Relaxed structures: ZrSe3

In ZrSe3 at 1 GPa, every Zr atom was replaced by Ti or Hf. Each began in the structure of ZrSe3, and the atoms and the lattice relaxed at 1 GPa within its symmetry.

ZrSe3 (Cmcm), at 1 GPa, relaxed in rev-vdW-DF2 (VASP):
{"group": "Cmcm", "cell": {"a": 5.381, "b": 18.751, "c": 3.73}, "sites": [["Se", "4c", 0, 0.2779, 0.25], ["Se", "8g", 0.2236, 0.0846, 0.25], ["Zr", "4c", 0, 0.1708, 0.75]]}

ZrSe3 (Cmcm), at 1 GPa, relaxed in BEEF-vdW (VASP):
{"group": "Cmcm", "cell": {"a": 5.499, "b": 19.343, "c": 3.771}, "sites": [["Se", "4c", 0, 0.2768, 0.75], ["Se", "8g", 0.2162, 0.0887, 0.75], ["Zr", "4c", 0, 0.1733, 0.25]]}

ZrSe3 (Cmcm), at 1 GPa, relaxed in LDA (SIESTA):
{"group": "Cmcm", "cell": {"a": 5.289, "b": 18.216, "c": 3.657}, "sites": [["Se", "4c", 0, 0.2786, 0.25], ["Se", "8g", 0.2376, 0.082, 0.25], ["Zr", "4c", 0, 0.167, 0.75]]}

TiSe3 (Cmcm), at 1 GPa, relaxed in r2SCAN+D3(BJ) (VASP):
{"group": "Cmcm", "cell": {"a": 5.269, "b": 18.286, "c": 3.534}, "sites": [["Se", "4c", 0, 0.275, 0.25], ["Se", "8g", 0.2202, 0.0876, 0.25], ["Ti", "4c", 0, 0.1719, 0.75]]}

TiSe3 (Cmcm), at 1 GPa, relaxed in rev-vdW-DF2 (VASP):
{"group": "Cmcm", "cell": {"a": 5.261, "b": 18.206, "c": 3.494}, "sites": [["Se", "4c", 0, 0.2761, 0.75], ["Se", "8g", 0.2289, 0.0858, 0.75], ["Ti", "4c", 0, 0.1693, 0.25]]}

TiSe3 (Cmcm), at 1 GPa, relaxed in BEEF-vdW (VASP):
{"group": "Cmcm", "cell": {"a": 5.397, "b": 18.782, "c": 3.566}, "sites": [["Se", "4c", 0, 0.2746, 0.25], ["Se", "8g", 0.2176, 0.0903, 0.25], ["Ti", "4c", 0, 0.1731, 0.75]]}

TiSe3 (Cmcm), at 1 GPa, relaxed in LDA (SIESTA):
{"group": "Cmcm", "cell": {"a": 5.215, "b": 17.734, "c": 3.436}, "sites": [["Se", "4c", 0, 0.2765, 0.25], ["Se", "8g", 0.2376, 0.0839, 0.25], ["Ti", "4c", 0, 0.1667, 0.75]]}

HfSe3 (Cmcm), at 1 GPa, relaxed in r2SCAN+D3(BJ) (VASP) (doubtful):
{"group": "Cmcm", "cell": {"a": 5.352, "b": 18.75, "c": 3.701}, "sites": [["Hf", "4c", 0, 0.172, 0.75], ["Se", "4c", 0, 0.2765, 0.25], ["Se", "8g", 0.2204, 0.0866, 0.25]]}

HfSe3 (Cmcm), at 1 GPa, relaxed in rev-vdW-DF2 (VASP):
{"group": "Cmcm", "cell": {"a": 5.346, "b": 18.682, "c": 3.689}, "sites": [["Hf", "4c", 0, 0.1704, 0.75], ["Se", "4c", 0, 0.2773, 0.25], ["Se", "8g", 0.2273, 0.0852, 0.25]]}

HfSe3 (Cmcm), at 1 GPa, relaxed in BEEF-vdW (VASP):
{"group": "Cmcm", "cell": {"a": 5.47, "b": 19.296, "c": 3.736}, "sites": [["Hf", "4c", 0, 0.1735, 0.75], ["Se", "4c", 0, 0.2762, 0.25], ["Se", "8g", 0.2183, 0.0896, 0.25]]}

HfSe3 (Cmcm), at 1 GPa, relaxed in LDA (SIESTA):
{"group": "Cmcm", "cell": {"a": 5.266, "b": 18.035, "c": 3.615}, "sites": [["Hf", "4c", 0, 0.1663, 0.75], ["Se", "4c", 0, 0.278, 0.25], ["Se", "8g", 0.2408, 0.082, 0.25]]}
